Relaxed structures: Ti6SiC2

In Ti6SiC2, every Ti atom was replaced by Pd or Ta. Each began in the structure of Ti6SiC2, and the atoms and the lattice relaxed within its symmetry.

Ti6SiC2 (P-6), relaxed in MS-B86bl (VASP):
{"group": "P-6", "cell": {"a": 6.51, "c": 3.183}, "sites": [["C", "1a", 0, 0, 0], ["C", "1d", "1/3", "2/3", 0.5], ["Si", "1f", "2/3", "1/3", 0.5], ["Ti", "3j", 0.0331, 0.4268, 0], ["Ti", "3k", 0.0093, 0.7617, 0.5]]}

Pd6SiC2 (P-6), relaxed in PBEsol (VASP):
{"group": "P-6", "cell": {"a": 6.702, "c": 2.882}, "sites": [["C", "1a", 0, 0, 0], ["C", "1d", "1/3", "2/3", 0.5], ["Pd", "3j", 0.0703, 0.467, 0], ["Pd", "3k", 0.256, 0.2011, 0.5], ["Si", "1f", "2/3", "1/3", 0.5]]}

Pd6SiC2 (P-6), relaxed in MS-B86bl (VASP):
{"group": "P-6", "cell": {"a": 6.738, "c": 2.895}, "sites": [["C", "1a", 0, 0, 0], ["C", "1d", "1/3", "2/3", 0.5], ["Pd", "3j", 0.0699, 0.4701, 0], ["Pd", "3k", 0.2563, 0.198, 0.5], ["Si", "1f", "2/3", "1/3", 0.5]]}

Ta6SiC2 (P-6), relaxed in r2SCAN (VASP):
{"group": "P-6", "cell": {"a": 6.833, "c": 3.16}, "sites": [["C", "1a", 0, 0, 0], ["C", "1d", "1/3", "2/3", 0.5], ["Si", "1f", "2/3", "1/3", 0.5], ["Ta", "3j", 0.0478, 0.4354, 0], ["Ta", "3k", 0.2488, 0.2485, 0.5]]}

Ta6SiC2 (P-6), relaxed in PBEsol (VASP):
{"group": "P-6", "cell": {"a": 6.805, "c": 3.135}, "sites": [["C", "1a", 0, 0, 0], ["C", "1d", "1/3", "2/3", 0.5], ["Si", "1f", "2/3", "1/3", 0.5], ["Ta", "3j", 0.0487, 0.4355, 0], ["Ta", "3k", 0.2487, 0.2472, 0.5]]}

Ta6SiC2 (P-6), relaxed in MS-B86bl (VASP):
{"group": "P-6", "cell": {"a": 6.828, "c": 3.14}, "sites": [["C", "1a", 0, 0, 0], ["C", "1d", "1/3", "2/3", 0.5], ["Si", "1f", "2/3", "1/3", 0.5], ["Ta", "3j", 0.0492, 0.4355, 0], ["Ta", "3k", 0.249, 0.2477, 0.5]]}

Pd6SiC2 (P-6), held on the lattice of Ti6SiC2, relaxed in r2SCAN (VASP):
{"group": "P-6", "cell": {"a": 6.478, "c": 3.185}, "sites": [["C", "1a", 0, 0, 0], ["C", "1d", "1/3", "2/3", 0.5], ["Pd", "3j", 0.0615, 0.4534, 0], ["Pd", "3k", 0.2584, 0.2162, 0.5], ["Si", "1f", "2/3", "1/3", 0.5]]}

Pd6SiC2 (P-6), held on the lattice of Ti6SiC2, relaxed in PBEsol (VASP):
{"group": "P-6", "cell": {"a": 6.423, "c": 3.159}, "sites": [["C", "1a", 0, 0, 0], ["C", "1d", "1/3", "2/3", 0.5], ["Pd", "3j", 0.0616, 0.4511, 0], ["Pd", "3k", 0.257, 0.2186, 0.5], ["Si", "1f", "2/3", "1/3", 0.5]]}

Pd6SiC2 (P-6), held on the lattice of Ti6SiC2, relaxed in MS-B86bl (VASP):
{"group": "P-6", "cell": {"a": 6.51, "c": 3.183}, "sites": [["C", "1a", 0, 0, 0], ["C", "1d", "1/3", "2/3", 0.5], ["Pd", "3j", 0.0626, 0.4557, 0], ["Pd", "3k", 0.2575, 0.2139, 0.5], ["Si", "1f", "2/3", "1/3", 0.5]]}
